Trigonal ScFeO3 from first principles

ScFeO3 was modelled from GaFeO3 (R-3; itself made from Fe2O3 by substitution) by replacing Ga by Sc.

We optimised the atoms and lattice with plane-wave PBE in Quantum ESPRESSO, keeping the symmetry. We then ran WC (GPAW) on the result. For comparison we relaxed it with the machine-learned potential SevenNet-0.

Computing times, on virtual CPUs of a shared server
Method | k-points | One run
PBE (Quantum ESPRESSO) | 7×7×7 | 2.2 min on 8 CPUs
WC (GPAW) | 7×7×7 | not given
SevenNet-0 | n/a | under 1 s on 1 CPU
One run is the wall time to compute the 10-atom cell from scratch, at fixed geometry with those k-points, plus any analysis of its bands, orbitals and charges, which differs between methods.

Bulk ScFeO3 was computed with one antiparallel order, which can lower its symmetry. At its relaxed geometry under PBE, the parallel order ends about 65 meV per magnetic atom higher, and no other order was tried.

The crystal is trigonal (R-3). Its primitive cell in extended XYZ format, in Å:
10
Lattice="2.6254 1.5158 4.6593 -2.6254 1.5158 4.6593 0 -3.0315 4.6593" pbc="T T T"
O 1.878 0.11 8.135
O -0.844 -1.682 8.135
O 1.034 -1.572 5.843
O 0.844 1.682 5.843
O -1.878 -0.11 5.843
O -1.034 1.572 8.135
Fe 0 0 1.99
Fe 0 0 11.988
Sc 0 0 4.984
Sc 0 0 8.994

Sc has 6 O at 2.07 to 2.19 Å; Fe has 6 O at 1.96 to 2.18 Å.

Band gap (eV): PBE gives 1.22, WC gives 1.08
Formation energy (eV/atom): PBE gives −2.338
Volume per atom (Å³): PBE gives 11.12, SevenNet-0 gives 11.28
Bulk modulus (GPa): SevenNet-0 gives 170

In PBE the gap is nearly direct; the valence edge is mainly O p and Fe d; the conduction edge is mainly Fe d. In VASP, PBE gives a band gap of 1.10 eV.

A sample of this composition has been made, with a cell that fits R3c (quoted by Lovesey et al., 2016).

At 0 K, SevenNet-0 finds no imaginary vibration in a supercell of 80 atoms.